Relaxed structures: Au2Al

Films of Au2Al with (110) faces were cut to different thicknesses. Each has the bulk's composition, and bare surfaces. The in-plane lattice was held at the bulk's, and all atoms relaxed.

Au2Al (I4/mmm), relaxed in LDA (GPAW):
{"group": "I4/mmm", "cell": {"a": 3.306, "c": 8.743}, "sites": [["Al", "2a", 0, 0, 0], ["Au", "4e", 0, 0, 0.3437]]}

The (110) surface of Au2Al (I4/mmm), 4.7 Å film, relaxed in LDA (GPAW):
6
Lattice="4.6756 0 0 -2.3378 4.3713 0 0 0 15.3413" pbc="T T F"
Au 0 1.391 6.424
Au 2.338 2.98 6.424
Al 2.338 0 6.588
Al 0 0 8.753
Au 2.338 1.391 8.917
Au 0 2.98 8.917

The (110) surface of Au2Al (I4/mmm), 7.0 Å film, relaxed in LDA (GPAW):
9
Lattice="4.6756 0 0 -2.3378 4.3713 0 0 0 17.6827" pbc="T T F"
Al 2.338 0 6.499
Au 0 1.373 6.485
Au 2.338 2.998 6.485
Al 0 0 8.841
Au 2.338 1.364 8.841
Au 0 3.008 8.841
Al 2.338 0 11.184
Au 0 1.373 11.197
Au 2.338 2.998 11.197

The (110) surface of Au2Al (I4/mmm), 9.4 Å film, relaxed in LDA (GPAW):
12
Lattice="4.6756 0 0 -2.3378 4.3713 0 0 0 20.024" pbc="T T F"
Al 2.338 0 6.499
Au 0 1.383 6.458
Au 2.338 2.988 6.458
Al 0 0 8.791
Au 2.338 1.364 8.859
Au 0 3.007 8.859
Al 2.338 0 11.233
Au 0 1.364 11.165
Au 2.338 3.007 11.165
Al 0 0 13.525
Au 2.338 1.383 13.566
Au 0 2.988 13.566

The (110) surface of Au2Al (I4/mmm), 11.7 Å film, relaxed in LDA (GPAW):
15
Lattice="4.6756 0 0 -2.3378 4.3713 0 0 0 22.3654" pbc="T T F"
Al 2.338 0 6.502
Au 0 1.377 6.47
Au 2.338 2.994 6.47
Al 0 0 8.828
Au 2.338 1.369 8.852
Au 0 3.003 8.852
Al 2.338 0 11.183
Au 0 1.365 11.183
Au 2.338 3.006 11.183
Al 0 0 13.537
Au 2.338 1.369 13.513
Au 0 3.003 13.513
Al 2.338 0 15.864
Au 0 1.377 15.896
Au 2.338 2.994 15.896
